Ti3Al3Si2C4 (P-3m1)

The starting structure is that of Ti3C2Si (P6_3/mmc), with half of the Ti replaced by Al in one ordered arrangement.

Structure relaxed by r2SCAN in our DFT code. Relaxed separately: the hybrid HSE06 (our DFT code) and PBEsol (our DFT code).

Computing times, on virtual CPUs of a shared AMD EPYC server
Method | k-points | One run
r2SCAN (our DFT code) | 12×12×2 | 34 s on 1 CPU
r2SCAN (VASP) | 12×12×2 | not given
PBEsol (our DFT code) | 12×12×2 | 20 s on 1 CPU
mBEEF (VASP) | 12×12×2 | not given
r2SCAN+SOC (our DFT code) | 12×12×2 | 1.8 min on 1 CPU
HSE06 (our DFT code) | 11×11×2 | 1.7 min on 4 CPUs
One run is the wall time to compute the 12-atom cell from scratch, at fixed geometry with those k-points, plus any analysis of its bands, orbitals and charges, which differs between methods.

The formation energy's elemental references include diamond-cubic C. HSE06 tends to make a metal's bands too wide and its moments too large, so a GGA is often nearer to measurement. The density of states is a broadened average over interpolated bands, and can be 20% or more from the value at the Fermi level itself.

The crystal is trigonal (P-3m1). Its primitive cell in extended XYZ format, in Å:
12
Lattice="3.0595 0 0 -1.5298 2.6496 0 0 0 17.6414" pbc="T T T"
C 0 1.766 7.535
C 1.53 0.883 16.383
C 0 1.766 1.258
C 1.53 0.883 10.106
Al 1.53 0.883 6.538
Al 0 1.766 11.103
Al 0 0 0
Si 0 0 13.239
Si 0 0 4.403
Ti 0 1.766 15.317
Ti 1.53 0.883 2.324
Ti 0 0 8.821

Property | Method and value
Formation energy (eV/atom) | r2SCAN gives −0.384, HSE06 gives −0.366, PBEsol gives −0.336
Volume per atom (Å³) | r2SCAN gives 11.92, HSE06 gives 11.81, PBEsol gives 11.76
Bulk modulus (GPa) | HSE06 gives 171, PBEsol gives 162
Density of states within 0.4 eV of E_F (states/eV per atom) | r2SCAN gives 0.24, HSE06 gives 0.19, PBEsol gives 0.27
Shear modulus (GPa) | HSE06 gives 59
Highest phonon at Γ (cm⁻¹) | HSE06 gives 746, PBEsol gives 713

It has no band gap in r2SCAN. It has none in HSE06 either.

At 0 K, PBEsol finds an imaginary vibration in a supercell of 600 atoms, which may only come from too few k-points, though HSE06 finds no imaginary vibration at the zone centre.